Relaxed structures: Mg2CuNiGe2

Films of Mg2CuNiGe2 with (010) faces were cut to different thicknesses. Each has the bulk's composition, and bare surfaces. Indices refer to the conventional cell of the ordered crystal (Ibam). On the tetragonal axes of the simpler crystal in which Ni and Cu aren't told apart, (010) is of the type {001}. The in-plane lattice was held at the bulk's, and all atoms relaxed.

Mg2CuNiGe2 (Ibam), relaxed in PBEsol:
{"group": "Ibam", "cell": {"a": 5.552, "b": 12.32, "c": 5.556}, "sites": [["Cu", "4b", 0, 0.5, 0.25], ["Ge", "8j", 0.2368, 0.1172, 0.5], ["Mg", "8j", 0.245, 0.3393, 0.5], ["Ni", "4a", 0, 0, 0.25]]}

Mg2CuNiGe2 (Ibam), relaxed in r2SCAN+rVV10:
{"group": "Ibam", "cell": {"a": 5.546, "b": 12.325, "c": 5.545}, "sites": [["Cu", "4b", 0, 0.5, 0.25], ["Ge", "8j", 0.2369, 0.1179, 0.5], ["Mg", "8j", 0.2452, 0.3396, 0.5], ["Ni", "4a", 0, 0, 0.25]]}

The (010) surface of Mg2CuNiGe2 (Ibam), 6.2 Å film, relaxed in r2SCAN:
12
Lattice="5.572 0 0 0 5.5694 0 0 0 16.9605" pbc="T T F"
Mg 2.786 1.37 6.639
Mg 0 4.199 6.639
Ge 0 1.459 6.985
Ge 2.786 4.11 6.985
Cu 1.393 0 8.48
Cu 4.179 0 8.48
Ni 1.393 2.785 8.48
Ni 4.179 2.785 8.48
Ge 2.786 1.459 9.976
Ge 0 4.11 9.976
Mg 0 1.37 10.321
Mg 2.786 4.199 10.321

The (010) surface of Mg2CuNiGe2 (Ibam), 6.2 Å film, relaxed in PBEsol:
12
Lattice="5.5564 0 0 0 5.5521 0 0 0 16.9605" pbc="T T F"
Mg 2.778 1.364 6.616
Mg 0 4.189 6.616
Ge 0 1.455 6.99
Ge 2.778 4.097 6.99
Cu 1.389 0 8.48
Cu 4.167 0 8.48
Ni 1.389 2.776 8.48
Ni 4.167 2.776 8.48
Ge 2.778 1.455 9.97
Ge 0 4.097 9.97
Mg 0 1.364 10.345
Mg 2.778 4.189 10.345

The (010) surface of Mg2CuNiGe2 (Ibam), 6.2 Å film, relaxed in r2SCAN+rVV10:
12
Lattice="5.5453 0 0 0 5.546 0 0 0 16.9605" pbc="T T F"
Mg 2.773 1.362 6.62
Mg 0 4.184 6.62
Ge 0 1.453 6.982
Ge 2.773 4.093 6.982
Cu 1.386 0 8.48
Cu 4.159 0 8.48
Ni 1.386 2.773 8.48
Ni 4.159 2.773 8.48
Ge 2.773 1.453 9.979
Ge 0 4.093 9.979
Mg 0 1.362 10.341
Mg 2.773 4.184 10.341

The (010) surface of Mg2CuNiGe2 (Ibam), 12.3 Å film, relaxed in r2SCAN:
24
Lattice="5.572 0 0 0 5.5694 0 0 0 23.1203" pbc="T T F"
Mg 2.786 1.345 6.638
Mg 0 4.225 6.638
Ge 0 1.444 6.973
Ge 2.786 4.126 6.973
Cu 1.393 0 8.535
Cu 4.179 0 8.535
Ni 1.393 2.785 8.451
Ni 4.179 2.785 8.451
Ge 2.786 1.483 9.928
Ge 0 4.086 9.928
Mg 0 1.37 10.453
Mg 2.786 4.199 10.453
Mg 2.786 1.414 12.668
Mg 0 4.155 12.668
Ge 0 1.302 13.192
Ge 2.786 4.268 13.192
Cu 1.393 2.785 14.585
Cu 4.179 2.785 14.585
Ni 1.393 0 14.669
Ni 4.179 0 14.669
Ge 2.786 1.341 16.147
Ge 0 4.228 16.147
Mg 0 1.44 16.482
Mg 2.786 4.129 16.482

The (010) surface of Mg2CuNiGe2 (Ibam), 12.3 Å film, relaxed in PBEsol:
24
Lattice="5.5564 0 0 0 5.5521 0 0 0 23.1203" pbc="T T F"
Mg 2.778 1.346 6.621
Mg 0 4.206 6.621
Ge 0 1.438 6.986
Ge 2.778 4.114 6.986
Cu 1.389 0 8.533
Cu 4.167 0 8.533
Ni 1.389 2.776 8.461
Ni 4.167 2.776 8.461
Ge 2.778 1.479 9.928
Ge 0 4.073 9.928
Mg 0 1.36 10.462
Mg 2.778 4.192 10.462
Mg 2.778 1.416 12.659
Mg 0 4.136 12.659
Ge 0 1.297 13.192
Ge 2.778 4.255 13.192
Cu 1.389 2.776 14.587
Cu 4.167 2.776 14.587
Ni 1.389 0 14.659
Ni 4.167 0 14.659
Ge 2.778 1.338 16.135
Ge 0 4.214 16.135
Mg 0 1.43 16.499
Mg 2.778 4.122 16.499

The (010) surface of Mg2CuNiGe2 (Ibam), 12.3 Å film, relaxed in r2SCAN+rVV10:
24
Lattice="5.5453 0 0 0 5.546 0 0 0 23.1203" pbc="T T F"
Mg 2.773 1.341 6.616
Mg 0 4.205 6.616
Ge 0 1.438 6.972
Ge 2.773 4.108 6.972
Cu 1.386 0 8.531
Cu 4.159 0 8.531
Ni 1.386 2.773 8.457
Ni 4.159 2.773 8.457
Ge 2.773 1.475 9.933
Ge 0 4.071 9.933
Mg 0 1.362 10.458
Mg 2.773 4.184 10.458
Mg 2.773 1.411 12.663
Mg 0 4.135 12.663
Ge 0 1.298 13.188
Ge 2.773 4.248 13.188
Cu 1.386 2.773 14.59
Cu 4.159 2.773 14.59
Ni 1.386 0 14.663
Ni 4.159 0 14.663
Ge 2.773 1.335 16.148
Ge 0 4.211 16.148
Mg 0 1.432 16.505
Mg 2.773 4.114 16.505

The (010) surface of Mg2CuNiGe2 (Ibam), 18.5 Å film, relaxed in r2SCAN:
36
Lattice="5.572 0 0 0 5.5694 0 0 0 29.2801" pbc="T T F"
Mg 2.786 1.346 6.625
Mg 0 4.223 6.625
Ge 0 1.449 6.961
Ge 2.786 4.121 6.961
Cu 1.393 0 8.522
Cu 4.179 0 8.522
Ni 1.393 2.785 8.451
Ni 4.179 2.785 8.451
Ge 2.786 1.476 9.921
Ge 0 4.093 9.921
Mg 0 1.376 10.45
Mg 2.786 4.194 10.45
Mg 2.786 1.425 12.664
Mg 0 4.144 12.664
Ge 0 1.314 13.186
Ge 2.786 4.255 13.186
Ni 1.393 0 14.64
Ni 4.179 0 14.64
Cu 1.393 2.785 14.64
Cu 4.179 2.785 14.64
Ge 2.786 1.314 16.094
Ge 0 4.255 16.094
Mg 0 1.425 16.616
Mg 2.786 4.144 16.616
Mg 2.786 1.376 18.83
Mg 0 4.194 18.83
Ge 0 1.476 19.359
Ge 2.786 4.093 19.359
Cu 1.393 0 20.758
Cu 4.179 0 20.758
Ni 1.393 2.785 20.829
Ni 4.179 2.785 20.829
Ge 2.786 1.449 22.319
Ge 0 4.121 22.319
Mg 0 1.346 22.655
Mg 2.786 4.223 22.655

The (010) surface of Mg2CuNiGe2 (Ibam), 18.5 Å film, relaxed in PBEsol:
36
Lattice="5.5564 0 0 0 5.5521 0 0 0 29.2801" pbc="T T F"
Mg 2.778 1.347 6.612
Mg 0 4.205 6.612
Ge 0 1.444 6.977
Ge 2.778 4.109 6.977
Cu 1.389 0 8.524
Cu 4.167 0 8.524
Ni 1.389 2.776 8.464
Ni 4.167 2.776 8.464
Ge 2.778 1.472 9.924
Ge 0 4.08 9.924
Mg 0 1.365 10.463
Mg 2.778 4.187 10.463
Mg 2.778 1.422 12.66
Mg 0 4.13 12.66
Ge 0 1.312 13.194
Ge 2.778 4.241 13.194
Ni 1.389 0 14.64
Ni 4.167 0 14.64
Cu 1.389 2.776 14.64
Cu 4.167 2.776 14.64
Ge 2.778 1.312 16.086
Ge 0 4.241 16.086
Mg 0 1.422 16.62
Mg 2.778 4.13 16.62
Mg 2.778 1.365 18.817
Mg 0 4.187 18.817
Ge 0 1.472 19.356
Ge 2.778 4.08 19.356
Cu 1.389 0 20.756
Cu 4.167 0 20.756
Ni 1.389 2.776 20.816
Ni 4.167 2.776 20.816
Ge 2.778 1.444 22.303
Ge 0 4.109 22.303
Mg 0 1.347 22.668
Mg 2.778 4.205 22.668

The (010) surface of Mg2CuNiGe2 (Ibam), 18.5 Å film, relaxed in r2SCAN+rVV10:
36
Lattice="5.5453 0 0 0 5.546 0 0 0 29.2801" pbc="T T F"
Mg 2.773 1.343 6.605
Mg 0 4.203 6.605
Ge 0 1.443 6.962
Ge 2.773 4.103 6.962
Cu 1.386 0 8.519
Cu 4.159 0 8.519
Ni 1.386 2.773 8.46
Ni 4.159 2.773 8.46
Ge 2.773 1.468 9.929
Ge 0 4.078 9.929
Mg 0 1.367 10.457
Mg 2.773 4.179 10.457
Mg 2.773 1.419 12.661
Mg 0 4.127 12.661
Ge 0 1.311 13.185
Ge 2.773 4.235 13.185
Ni 1.386 0 14.64
Ni 4.159 0 14.64
Cu 1.386 2.773 14.64
Cu 4.159 2.773 14.64
Ge 2.773 1.311 16.095
Ge 0 4.235 16.095
Mg 0 1.419 16.619
Mg 2.773 4.127 16.619
Mg 2.773 1.367 18.824
Mg 0 4.179 18.824
Ge 0 1.468 19.351
Ge 2.773 4.078 19.351
Cu 1.386 0 20.761
Cu 4.159 0 20.761
Ni 1.386 2.773 20.82
Ni 4.159 2.773 20.82
Ge 2.773 1.443 22.318
Ge 0 4.103 22.318
Mg 0 1.343 22.675
Mg 2.773 4.203 22.675
